Relaxed structures: Pt5Zn

In Pt5Zn, every Zn atom was replaced by Ag or Au. Each began in the structure of Pt5Zn, and the atoms and the lattice relaxed within its symmetry.

Pt5Zn (P4/mmm), relaxed in MS-B86bl (VASP):
{"group": "P4/mmm", "cell": {"a": 2.753, "c": 11.6}, "sites": [["Pt", "1a", 0, 0, 0], ["Pt", "2g", 0, 0, 0.3421], ["Pt", "2h", 0.5, 0.5, 0.1691], ["Zn", "1d", 0.5, 0.5, 0.5]]}

Pt5Zn (P4/mmm), relaxed in vdW-DF-C09 (SIESTA):
{"group": "P4/mmm", "cell": {"a": 2.762, "c": 11.611}, "sites": [["Pt", "1a", 0, 0, 0], ["Pt", "2g", 0, 0, 0.3444], ["Pt", "2h", 0.5, 0.5, 0.1702], ["Zn", "1d", 0.5, 0.5, 0.5]]}

Pt5Ag (P4/mmm), relaxed in r2SCAN (our DFT code):
{"group": "P4/mmm", "cell": {"a": 2.781, "c": 12.082}, "sites": [["Ag", "1d", 0.5, 0.5, 0.5], ["Pt", "1a", 0, 0, 0], ["Pt", "2g", 0, 0, 0.3254], ["Pt", "2h", 0.5, 0.5, 0.1625]]}

Pt5Ag (P4/mmm), relaxed in PBEsol (our DFT code):
{"group": "P4/mmm", "cell": {"a": 2.766, "c": 11.968}, "sites": [["Ag", "1d", 0.5, 0.5, 0.5], ["Pt", "1a", 0, 0, 0], ["Pt", "2g", 0, 0, 0.3266], ["Pt", "2h", 0.5, 0.5, 0.1633]]}

Pt5Ag (P4/mmm), relaxed in MS-B86bl (VASP):
{"group": "P4/mmm", "cell": {"a": 2.762, "c": 11.985}, "sites": [["Ag", "1d", 0.5, 0.5, 0.5], ["Pt", "1a", 0, 0, 0], ["Pt", "2g", 0, 0, 0.3246], ["Pt", "2h", 0.5, 0.5, 0.1624]]}

Pt5Ag (P4/mmm), relaxed in HSE06 (our DFT code):
{"group": "P4/mmm", "cell": {"a": 2.785, "c": 11.977}, "sites": [["Ag", "1d", 0.5, 0.5, 0.5], ["Pt", "1a", 0, 0, 0], ["Pt", "2g", 0, 0, 0.3236], ["Pt", "2h", 0.5, 0.5, 0.1606]]}

Pt5Ag (P4/mmm), relaxed in vdW-DF-C09 (SIESTA):
{"group": "P4/mmm", "cell": {"a": 2.768, "c": 12.034}, "sites": [["Ag", "1d", 0.5, 0.5, 0.5], ["Pt", "1a", 0, 0, 0], ["Pt", "2g", 0, 0, 0.3258], ["Pt", "2h", 0.5, 0.5, 0.1629]]}

Pt5Au (P4/mmm), relaxed in r2SCAN (our DFT code):
{"group": "P4/mmm", "cell": {"a": 2.801, "c": 11.961}, "sites": [["Au", "1d", 0.5, 0.5, 0.5], ["Pt", "1a", 0, 0, 0], ["Pt", "2g", 0, 0, 0.3254], ["Pt", "2h", 0.5, 0.5, 0.1623]]}

Pt5Au (P4/mmm), relaxed in MS-B86bl (VASP):
{"group": "P4/mmm", "cell": {"a": 2.779, "c": 11.864}, "sites": [["Au", "1d", 0.5, 0.5, 0.5], ["Pt", "1a", 0, 0, 0], ["Pt", "2g", 0, 0, 0.3256], ["Pt", "2h", 0.5, 0.5, 0.1626]]}

Pt5Au (P4/mmm), relaxed in HSE06 (our DFT code):
{"group": "P4/mmm", "cell": {"a": 2.856, "c": 11.436}, "sites": [["Au", "1d", 0.5, 0.5, 0.5], ["Pt", "1a", 0, 0, 0], ["Pt", "2g", 0, 0, 0.3225], ["Pt", "2h", 0.5, 0.5, 0.1589]]}

Pt5Au (P4/mmm), relaxed in vdW-DF-C09 (SIESTA):
{"group": "P4/mmm", "cell": {"a": 2.789, "c": 11.926}, "sites": [["Au", "1d", 0.5, 0.5, 0.5], ["Pt", "1a", 0, 0, 0], ["Pt", "2g", 0, 0, 0.3246], ["Pt", "2h", 0.5, 0.5, 0.1621]]}
